Relaxed structures: W2CrMoO12

Sheets with different numbers of (001) layers were taken from layered W2CrMoO12, stacked as in the bulk. Indices refer to the conventional cell of the ordered crystal (Cm). Each sheet stands free in vacuum, and its atoms and in-plane lattice relaxed.

A sheet of W2CrMoO12 (Cm), 1 layer, relaxed in rVV10:
16
Lattice="5.293 0.0144 0 -0.268 5.2862 0 0 0 19.3618" pbc="T T F"
O 4.698 0.824 6.457
O 1.672 3.202 6.457
W 4.653 0.663 8.155
W 1.831 3.255 8.155
O 3.067 1.913 8.433
O 0.498 4.772 8.433
O 3.106 4.604 8.56
O 0.361 2.174 8.873
O 4.455 0.695 10.704
O 1.789 3.451 10.704
O 1.86 0.752 10.804
Mo 0.269 2.261 11.222
O 4.292 3.479 11.166
Cr 2.74 4.951 11.241
O 2.725 4.965 12.809
O 0.521 2.022 12.88

A sheet of W2CrMoO12 (Cm), 2 layers, relaxed in rVV10 (doubtful):
32
Lattice="5.3183 0.0018 0 -0.2819 5.3109 0 0 0 26.474" pbc="T T F"
O 4.717 0.803 6.418
O 1.687 3.214 6.418
W 4.677 0.639 8.116
W 1.847 3.262 8.116
O 3.139 1.988 8.386
O 0.418 4.726 8.386
O 3.024 4.699 8.53
O 0.415 2.128 8.827
O 4.469 0.692 10.64
O 1.784 3.467 10.64
O 1.865 0.754 10.78
O 4.307 3.483 11.044
Mo 0.252 2.283 11.147
Cr 2.737 4.971 11.169
O 2.754 4.954 12.74
O 0.48 2.066 12.816
O 3.129 2.337 13.639
O 0.07 4.718 13.639
W 3.067 2.161 15.336
W 0.242 4.789 15.336
O 4.363 0.894 15.609
O 1.577 3.563 15.609
O 1.648 0.959 15.736
O 4.17 3.612 16.056
O 2.865 2.21 17.86
O 0.182 4.988 17.86
O 0.263 2.272 18.028
O 2.704 5.002 18.252
Cr 1.421 1.175 18.399
Mo 3.97 3.801 18.368
O 1.456 1.141 19.966
O 4.184 3.599 20.036
